Computed properties of HfV2CrC4 (R3m)

This crystal was modelled from ZrNb2CrC4 (R3m; itself made from ZrNb3C4 by substitution) by replacing Nb by V, then replacing Zr by Hf.

Method
PBEsol: plane-wave DFT (VASP), gave the structure
SevenNet-l3i5: machine-learned potential, relaxed for itself
r2SCAN: meta-GGA DFT (VASP), relaxed for itself
EV93: DFT with a GGA for band gaps (VASP), at the PBEsol geometry

Computing times, on virtual CPUs of a shared Intel Xeon server
Method | k-points | One run
PBEsol (VASP) | 15×15×15 | not given
EV93 (VASP) | 15×15×15 | not given
r2SCAN (VASP) | 15×15×15 | not given
SevenNet-l3i5 | n/a | under 1 s on 1 CPU
PBEsol+DMFT (w2dynamics) | 14×14×14 | 26 min on 8 CPUs
One run is the wall time to compute the 8-atom cell from scratch, at fixed geometry with those k-points, plus any analysis of its bands, orbitals and charges, which differs between methods. DMFT's k-points and times are for primitive cells, which can have fewer atoms, and one run covers its bands and all the iterations of its loop.

The formation energy's elemental references include diamond-cubic C. EV93 is Engel and Vosko's GGA, whose exchange was fitted to atoms' potentials and not to energies. The density of states is a broadened average over interpolated bands, and can be 20% or more from the value at the Fermi level itself. The spins were started parallel, and another order may lie lower.

Structure
The crystal is trigonal (R3m). Its primitive cell in extended XYZ format, in Å:
8
Lattice="-3.0059 0 0 1.5029 -2.6032 0 1.5029 0.8677 9.6611" pbc="T T T"
C -1.503 -0.868 1.375
C 0 0 3.703
C 1.503 -0.868 8.228
C 0 -1.735 6.01
Cr 0 0 7.135
Hf 0 -1.735 9.634
V 1.503 -0.868 4.846
V 0 -1.735 2.544

Properties
Property | Method and value
Formation energy (eV/atom) | PBEsol gives −0.426, SevenNet-l3i5 gives −0.420
Spin moment per atom (μB) | PBEsol gives 0.14, r2SCAN gives 0.26, EV93 gives 0.21
Volume per atom (Å³) | PBEsol gives 9.45, SevenNet-l3i5 gives 9.66
Bulk modulus (GPa) | SevenNet-l3i5 gives 302
Density of states at E_F (states/eV per atom) | PBEsol gives 0.57, r2SCAN gives 0.37, EV93 gives 0.46

It has no band gap in PBEsol, and the states at the Fermi level are mainly Cr d and V d. Dynamical mean-field theory (PBEsol+DMFT in w2dynamics; U = 4.5 eV and J = 0.7 eV on Cr d; U = 4.9 eV and J = 0.64 eV on V d) describes the paramagnet at 600 K. Such results depend on U and J. The paramagnet is a Fermi liquid. It has a mass enhancement of 1.4 and unscreened d moments of up to 0.7 μB.

Stability
At 0 K, SevenNet-l3i5 finds it unstable, with imaginary vibration in a supercell of 32 atoms (down to 146i cm⁻¹).